Trigonal Ga4AlN4P from first principles

The starting structure is that of GaN (F-43m), with 1/5 of the N replaced by P and 1/5 of the Ga replaced by Al in one ordered arrangement.

VASP relaxed the cell in PBEsol, with PBE PAW potentials (N, Al, P, Ga_d), a 520 eV cutoff, Gaussian smearing of 0.1 eV. A copy was also relaxed with the machine-learned potential PET-OMAD-S.

Computing times, on virtual CPUs of a shared server
Method | k-points | One run
PBEsol (VASP) | 10×10×10 | 4.5 min on 2 CPUs
r2SCAN (VASP) | 10×10×10 | 4.6 min on 8 CPUs
PET-OMAD-S | n/a | under 1 s on 1 CPU
One run is the wall time to compute the 10-atom cell from scratch, at fixed geometry with those k-points, plus any analysis of its bands, orbitals and charges, which differs between methods.

The density of states is a broadened average over interpolated bands, and can be 20% or more from the value at the Fermi level itself. The formation energy's elemental references include orthorhombic P.

Property | Method and value
Formation energy (eV/atom) | PBEsol gives −0.543, PET-OMAD-S gives −0.553
Volume per atom (Å³) | PBEsol gives 12.71, PET-OMAD-S gives 12.67
Bulk modulus (GPa) | PET-OMAD-S gives 150
Density of states at E_F (states/eV per atom) | PBEsol gives 0.07

It has no band gap in PBEsol. With 14×14×14 k-points in place of 10×10×10, PBEsol gives a density of states at E_F of 0.11 states/eV per atom.

At 0 K, PET-OMAD-S finds no imaginary vibration in a supercell of 40 atoms.

data_Ga4AlN4P
_symmetry_space_group_name_H-M 'R3m'
_symmetry_Int_Tables_number 160
_cell_length_a 3.269
_cell_length_b 3.269
_cell_length_c 41.22
_cell_angle_alpha 90
_cell_angle_beta 90
_cell_angle_gamma 120
loop_
_atom_site_label
_atom_site_fract_x
_atom_site_fract_y
_atom_site_fract_z
N1 0 0 0.7558
N2 0 0 0.152
N3 0 0 0.5478
N4 0 0 0.9434
Al1 0 0 0.4096
P1 0 0 0.3521
Ga1 0 0 0.9903
Ga2 0 0 0.804
Ga3 0 0 0.1996
Ga4 0 0 0.5951